Relaxed structures: Pd2Si

In Pd2Si, one Si atom in 9 (site 2 of 2) was replaced by Al or Ge. All runs used one cell of 27 atoms, in which the atoms and the lattice relaxed.

Al substituting for Si (site 2 of 2) in Pd2Si (P31m), 1 in 9, relaxed in PBEsol (VASP):
{"group": "R3m", "cell": {"a": 11.192, "c": 10.428}, "sites": [["Al", "3a", 0, 0, 0.166], ["Pd", "9b", 0.0694, 0.5347, 0.4998], ["Pd", "9b", 0.0696, 0.5348, 0.8348], ["Pd", "9b", 0.0721, 0.5361, 0.1656], ["Pd", "9b", 0.1755, 0.0877, 0.6678], ["Pd", "9b", 0.1788, 0.0894, 0.3359], ["Pd", "9b", 0.1795, 0.0897, 0.9963], ["Si", "3a", 0, 0, 0.4986], ["Si", "3a", 0, 0, 0.8353], ["Si", "18c", 0.0006, 0.3334, 0.3333]]}

Ge substituting for Si (site 2 of 2) in Pd2Si (P31m), 1 in 9, relaxed in PBEsol (VASP):
{"group": "R3m", "cell": {"a": 11.211, "c": 10.418}, "sites": [["Ge", "3a", 0, 0, 0.1669], ["Pd", "9b", 0.0696, 0.5348, 0.8349], ["Pd", "9b", 0.0699, 0.5349, 0.4992], ["Pd", "9b", 0.0715, 0.5357, 0.1662], ["Pd", "9b", 0.176, 0.088, 0.6671], ["Pd", "9b", 0.1791, 0.0896, 0.9963], ["Pd", "9b", 0.1797, 0.0898, 0.3367], ["Si", "3a", 0, 0, 0.5], ["Si", "3a", 0, 0, 0.8332], ["Si", "18c", 0.0006, 0.3338, 0.3331]]}
